Relaxed structures: CuInS2

Biaxial strain was applied to CuInS2 in the (100) plane. Positive strain is tensile. The atoms and the rest of the lattice relaxed, so that the only stress is the imposed one.

CuInS2 (I-42d), relaxed in WC (GPAW):
{"group": "I-42d", "cell": {"a": 5.491, "c": 11.066}, "sites": [["Cu", "4a", 0, 0, 0], ["In", "4b", 0, 0, 0.5], ["S", "8d", 0.2189, 0.75, 0.125]]}

CuInS2 (I-42d), -1% biaxial strain in the (100) plane, relaxed in r2SCAN (our DFT code):
{"group": "I2_12_12_1", "cell": {"a": 5.466, "b": 5.595, "c": 11.021}, "sites": [["Cu", "4c", 0, 0.25, 0.6247], ["In", "4c", 0, 0.25, 0.1254], ["S", "4a", 0.2204, 0.5, 0.75], ["S", "4b", 0.25, 0.0274, 0.5]]}

CuInS2 (I-42d), -1% biaxial strain in the (100) plane, relaxed in PBEsol (our DFT code):
{"group": "I2_12_12_1", "cell": {"a": 5.428, "b": 5.557, "c": 10.935}, "sites": [["Cu", "4c", 0, 0.25, 0.6248], ["In", "4c", 0, 0.25, 0.1253], ["S", "4a", 0.216, 0.5, 0.75], ["S", "4b", 0.25, 0.032, 0.5]]}

CuInS2 (I-42d), -1% biaxial strain in the (100) plane, relaxed in WC (GPAW):
{"group": "I2_12_12_1", "cell": {"a": 5.436, "b": 5.566, "c": 10.955}, "sites": [["Cu", "4c", 0, 0.25, 0.6248], ["In", "4c", 0, 0.25, 0.1254], ["S", "4a", 0.2178, 0.5, 0.75], ["S", "4b", 0.25, 0.0301, 0.5]]}

CuInS2 (I-42d), -1% biaxial strain in the (100) plane, relaxed in HSE06 (our DFT code):
{"group": "I2_12_12_1", "cell": {"a": 5.496, "b": 5.623, "c": 11.076}, "sites": [["Cu", "4c", 0, 0.25, 0.6245], ["In", "4c", 0, 0.25, 0.1255], ["S", "4a", 0.2276, 0.5, 0.75], ["S", "4b", 0.25, 0.02, 0.5]]}

CuInS2 (I-42d), -1% biaxial strain in the (100) plane, relaxed in B3LYP (our DFT code):
{"group": "I2_12_12_1", "cell": {"a": 5.592, "b": 5.716, "c": 11.243}, "sites": [["Cu", "4c", 0, 0.25, 0.6245], ["In", "4c", 0, 0.25, 0.1255], ["S", "4a", 0.2301, 0.5, 0.75], ["S", "4b", 0.25, 0.0177, 0.5]]}

CuInS2 (I-42d), -2% biaxial strain in the (100) plane, relaxed in r2SCAN (our DFT code):
{"group": "I2_12_12_1", "cell": {"a": 5.411, "b": 5.668, "c": 10.909}, "sites": [["Cu", "4c", 0, 0.25, 0.6243], ["In", "4c", 0, 0.25, 0.1259], ["S", "4a", 0.2192, 0.5, 0.75], ["S", "4b", 0.25, 0.0265, 0.5]]}

CuInS2 (I-42d), -2% biaxial strain in the (100) plane, relaxed in PBEsol (our DFT code):
{"group": "I2_12_12_1", "cell": {"a": 5.373, "b": 5.63, "c": 10.825}, "sites": [["Cu", "4c", 0, 0.25, 0.6246], ["In", "4c", 0, 0.25, 0.1257], ["S", "4a", 0.2149, 0.5, 0.75], ["S", "4b", 0.25, 0.031, 0.5]]}

CuInS2 (I-42d), -2% biaxial strain in the (100) plane, relaxed in WC (GPAW):
{"group": "I2_12_12_1", "cell": {"a": 5.381, "b": 5.64, "c": 10.845}, "sites": [["Cu", "4c", 0, 0.25, 0.6245], ["In", "4c", 0, 0.25, 0.1258], ["S", "4a", 0.2166, 0.5, 0.75], ["S", "4b", 0.25, 0.0291, 0.5]]}

CuInS2 (I-42d), -2% biaxial strain in the (100) plane, relaxed in HSE06 (our DFT code):
{"group": "I2_12_12_1", "cell": {"a": 5.44, "b": 5.694, "c": 10.964}, "sites": [["Cu", "4c", 0, 0.25, 0.624], ["In", "4c", 0, 0.25, 0.1261], ["S", "4a", 0.226, 0.5, 0.75], ["S", "4b", 0.25, 0.0191, 0.5]]}

CuInS2 (I-42d), -2% biaxial strain in the (100) plane, relaxed in B3LYP (our DFT code):
{"group": "I2_12_12_1", "cell": {"a": 5.535, "b": 5.783, "c": 11.129}, "sites": [["Cu", "4c", 0, 0.25, 0.624], ["In", "4c", 0, 0.25, 0.126], ["S", "4a", 0.2286, 0.5, 0.75], ["S", "4b", 0.25, 0.017, 0.5]]}

CuInS2 (I-42d), -3% biaxial strain in the (100) plane, relaxed in r2SCAN (our DFT code):
{"group": "I2_12_12_1", "cell": {"a": 5.356, "b": 5.741, "c": 10.798}, "sites": [["Cu", "4c", 0, 0.25, 0.624], ["In", "4c", 0, 0.25, 0.1264], ["S", "4a", 0.2178, 0.5, 0.75], ["S", "4b", 0.25, 0.0255, 0.5]]}

CuInS2 (I-42d), -3% biaxial strain in the (100) plane, relaxed in PBEsol (our DFT code):
{"group": "I2_12_12_1", "cell": {"a": 5.318, "b": 5.703, "c": 10.715}, "sites": [["Cu", "4c", 0, 0.25, 0.6243], ["In", "4c", 0, 0.25, 0.1261], ["S", "4a", 0.2137, 0.5, 0.75], ["S", "4b", 0.25, 0.03, 0.5]]}

CuInS2 (I-42d), -3% biaxial strain in the (100) plane, relaxed in WC (GPAW):
{"group": "I2_12_12_1", "cell": {"a": 5.326, "b": 5.714, "c": 10.734}, "sites": [["Cu", "4c", 0, 0.25, 0.6242], ["In", "4c", 0, 0.25, 0.1262], ["S", "4a", 0.2154, 0.5, 0.75], ["S", "4b", 0.25, 0.028, 0.5]]}

CuInS2 (I-42d), -3% biaxial strain in the (100) plane, relaxed in HSE06 (our DFT code):
{"group": "I2_12_12_1", "cell": {"a": 5.385, "b": 5.764, "c": 10.852}, "sites": [["Cu", "4c", 0, 0.25, 0.6235], ["In", "4c", 0, 0.25, 0.1267], ["S", "4a", 0.2244, 0.5, 0.75], ["S", "4b", 0.25, 0.0181, 0.5]]}

CuInS2 (I-42d), -3% biaxial strain in the (100) plane, relaxed in B3LYP (our DFT code):
{"group": "I2_12_12_1", "cell": {"a": 5.479, "b": 5.848, "c": 11.016}, "sites": [["Cu", "4c", 0, 0.25, 0.6235], ["In", "4c", 0, 0.25, 0.1265], ["S", "4a", 0.2271, 0.5, 0.75], ["S", "4b", 0.25, 0.0162, 0.5]]}

CuInS2 (I-42d), -3% biaxial strain in the (100) plane, relaxed in AM05 (SIESTA):
{"group": "I2_12_12_1", "cell": {"a": 5.348, "b": 5.724, "c": 10.812}, "sites": [["Cu", "4c", 0, 0.25, 0.6239], ["In", "4c", 0, 0.25, 0.1263], ["S", "4a", 0.214, 0.5, 0.75], ["S", "4b", 0.25, 0.0289, 0.5]]}

CuInS2 (I-42d), -3% biaxial strain in the (100) plane, other dimensions held, relaxed in r2SCAN (our DFT code):
{"group": "I2_12_12_1", "cell": {"a": 5.356, "b": 5.522, "c": 10.798}, "sites": [["Cu", "4c", 0, 0.25, 0.6246], ["In", "4c", 0, 0.25, 0.1255], ["S", "4a", 0.2177, 0.5, 0.75], ["S", "4b", 0.25, 0.0295, 0.5]]}

CuInS2 (I-42d), -3% biaxial strain in the (100) plane, other dimensions held, relaxed in PBEsol (our DFT code):
{"group": "I2_12_12_1", "cell": {"a": 5.318, "b": 5.483, "c": 10.715}, "sites": [["Cu", "4c", 0, 0.25, 0.6248], ["In", "4c", 0, 0.25, 0.1254], ["S", "4a", 0.214, 0.5, 0.75], ["S", "4b", 0.25, 0.0333, 0.5]]}

CuInS2 (I-42d), -3% biaxial strain in the (100) plane, other dimensions held, relaxed in WC (GPAW):
{"group": "I2_12_12_1", "cell": {"a": 5.326, "b": 5.49, "c": 10.734}, "sites": [["Cu", "4c", 0, 0.25, 0.6247], ["In", "4c", 0, 0.25, 0.1255], ["S", "4a", 0.2157, 0.5, 0.75], ["S", "4b", 0.25, 0.0315, 0.5]]}

CuInS2 (I-42d), -3% biaxial strain in the (100) plane, other dimensions held, relaxed in HSE06 (our DFT code):
{"group": "I2_12_12_1", "cell": {"a": 5.385, "b": 5.551, "c": 10.852}, "sites": [["Cu", "4c", 0, 0.25, 0.6244], ["In", "4c", 0, 0.25, 0.1257], ["S", "4a", 0.2236, 0.5, 0.75], ["S", "4b", 0.25, 0.023, 0.5]]}

CuInS2 (I-42d), -3% biaxial strain in the (100) plane, other dimensions held, relaxed in B3LYP (our DFT code):
{"group": "I2_12_12_1", "cell": {"a": 5.479, "b": 5.648, "c": 11.016}, "sites": [["Cu", "4c", 0, 0.25, 0.6243], ["In", "4c", 0, 0.25, 0.1257], ["S", "4a", 0.2262, 0.5, 0.75], ["S", "4b", 0.25, 0.0206, 0.5]]}
